Crystal record: Ti4Cu5Ag7 (P-43m)

This crystal was modelled from TiCu3 (I4/mmm) by replacing 58.3% of the Cu by Ag in an ordered pattern.

Method
We optimised the atoms and lattice with plane-wave r2SCAN in VASP, keeping the symmetry. For comparison we relaxed it with PBEsol (Quantum ESPRESSO) and the machine-learned potential MACE-MPA-0.

Computing times, on virtual CPUs of a shared AMD EPYC server
Method | k-points | One run
r2SCAN (VASP) | 6×6×6 | not given
r2SCAN (GPAW) | 6×6×6 | 17 min on 8 CPUs
PBEsol (Quantum ESPRESSO) | 6×6×6 | not given
r2SCAN-L (VASP) | 6×6×6 | not given
MACE-MPA-0 | n/a | under 1 s on 1 CPU
One run is the wall time to compute the 16-atom cell from scratch, at fixed geometry with those k-points, plus any analysis of its bands, orbitals and charges, which differs between methods.

A machine-learned potential finds that this structure, once disturbed, distorts and gains at least 52 meV per atom. The density of states is a broadened average over interpolated bands, and can be 20% or more from the value at the Fermi level itself.

Structure
data_Ti4Cu5Ag7
_symmetry_space_group_name_H-M 'P-43m'
_symmetry_Int_Tables_number 215
_cell_length_a 6.247
_cell_length_b 6.247
_cell_length_c 6.247
_cell_angle_alpha 90
_cell_angle_beta 90
_cell_angle_gamma 90
loop_
_atom_site_label
_atom_site_fract_x
_atom_site_fract_y
_atom_site_fract_z
Ti1 0.2406 0.2406 0.7594
Cu1 0.2422 0.2422 0.2422
Ag1 0 0.5 0.5
Cu2 0 0 0
Ag2 0.5 0.5 0.5
Ag3 0 0 0.5

Stability
At 0 K, MACE-MPA-0 finds it unstable, with imaginary vibration at the zone centre (down to 65i cm⁻¹). In r2SCAN it is unstable against its elements.

Properties
Property | r2SCAN | PBEsol | MACE-MPA-0
Formation energy (eV/atom) | 0.131 | 0.077 | 0.104
Volume per atom (Å³) | 15.24 | 14.85 | 15.81
Density of states within 0.4 eV of E_F (states/eV per atom) | 0.74 | 0.74 | n/a

It has no band gap in r2SCAN, and the states at the Fermi level are mainly Ti d.